Computed properties of Na4AuBiS4 (C2/m)

The starting structure is that of Na2PtO2 (Immm), with O replaced by S and Pt replaced by equal parts of Au and Bi in one ordered arrangement.

Structure relaxed by PBEsol in the program VASP. Relaxed separately: the machine-learned potential PET-MAD-S 1.6.

Computing times, on virtual CPUs of a shared server
Method | k-points | One run
PBEsol (VASP) | 9×9×9 | 3.8 min on 8 CPUs
PET-MAD-S 1.6 | n/a | under 1 s on 1 CPU
One run is the wall time to compute the 10-atom cell from scratch, at fixed geometry with those k-points, plus any analysis of its bands, orbitals and charges, which differs between methods.

The density of states is a broadened average over interpolated bands, and can be 20% or more from the value at the Fermi level itself. The formation energy's elemental references include the S8 molecule. The k-mesh alone can make changes of about 3% in the density of states, so its trend here is hardly resolved.

Property | PBEsol | PET-MAD-S 1.6
Formation energy (eV/atom) | −0.655 | −0.805
Volume per atom (Å³) | 23.96 | 24.46
Bulk modulus (GPa) | n/a | 32
Density of states at E_F (states/eV per atom) | 0.41 | n/a

It has no band gap in PBEsol, and the states at the Fermi level are mainly S p and Bi p. Local-orbital PBE+D4 in the program CP2K has no result, as its relaxation didn't settle in 14 steps.

At 0 K, PET-MAD-S 1.6 finds a vibration that is very soft or unstable.

The crystal is monoclinic (C2/m). Its primitive cell in POSCAR format:
Na4AuBiS4
1.0
3.8685 0 0
-1.9342 4.2006 -5.5561
-1.9342 6.9394 5.5653
Na S Au Bi
4 4 1 1
Direct
0.6454 0.9753 0.3155
0.2862 0.4162 0.1562
0.7138 0.5838 0.8438
0.3546 0.0247 0.6845
0.3279 0.2336 0.4222
0.5921 0.2192 0.9651
0.4079 0.7808 0.0349
0.6721 0.7664 0.5778
0 0 0
0 0.5 0.5